Cs2K4IBr5 (Cmmm)

This crystal was derived from CsK2Br3 (I4/mmm) by replacing 16.7% of the Br by I in an ordered pattern.

We optimised the atoms and lattice with plane-wave r2SCAN in our DFT code, keeping the symmetry. For comparison we relaxed it with the hybrid HSE06 (our DFT code) and PBEsol (our DFT code).

Computing times, on virtual CPUs of a shared AMD EPYC server
Method | k-points | One run
r2SCAN (our DFT code) | 4×4×4 | 1.7 min on 1 CPU
PBEsol (our DFT code) | 4×4×4 | 56 s on 1 CPU
MS-PBEl (VASP) | 4×4×4 | not given
r2SCAN+D4 (our DFT code) | 4×4×4 | 66 s on 1 CPU
HSE06 (our DFT code) | 3×3×3 | 79 s on 2 CPUs
One run is the wall time to compute the 12-atom cell from scratch, at fixed geometry with those k-points, plus any analysis of its bands, orbitals and charges, which differs between methods. Semilocal runs correct the energies, forces and stresses of HSE06 (our DFT code) for a coarse k-mesh, and a single run's time leaves them out.

Spin-orbit coupling is left out of the properties listed below, though the crystal holds I. The formation energy's elemental references include the Br2 molecule and the I2 molecule.

The crystal is orthorhombic (Cmmm). Its primitive cell in JSON:
{"lattice_angstrom": [[-5.0126, 5.0126, 0.0], [-5.0128, -5.0128, 0.0], [2.5064, 2.5064, 10.3451]], "species": ["K", "K", "K", "K", "I", "Br", "Br", "Br", "Br", "Br", "Cs", "Cs"], "fractional": [[0.0, 0.327, 0.654], [0.5, 0.8326, 0.6652], [0.5, 0.1674, 0.3348], [0.0, 0.673, 0.346], [0.0, 0.5, 0.0], [0.5, 0.0, 0.0], [0.0, 0.1721, 0.3441], [0.5, 0.6743, 0.3486], [0.5, 0.3257, 0.6514], [0.0, 0.8279, 0.6559], [0.0, 0.0, 0.0], [0.5, 0.5, 0.0]]}

At 0 K, PBEsol finds a vibration that is very soft or unstable. Its r2SCAN energy of mixing from CsK2Br3 and CsK2I3 in the I4/mmm structure is +21 meV/atom.

Property | r2SCAN | HSE06 | PBEsol
Band gap (eV) | 4.42 | 4.84 | 3.75
Formation energy (eV/atom) | −1.999 | −1.863 | −1.792
Volume per atom (Å³) | 43.32 | 44.11 | 41.70
Bulk modulus (GPa) | 13 | 12 | 13

In r2SCAN the gap is direct in this ordered cell; the valence edge is mainly I p; the conduction edge is mainly K s and Cs s.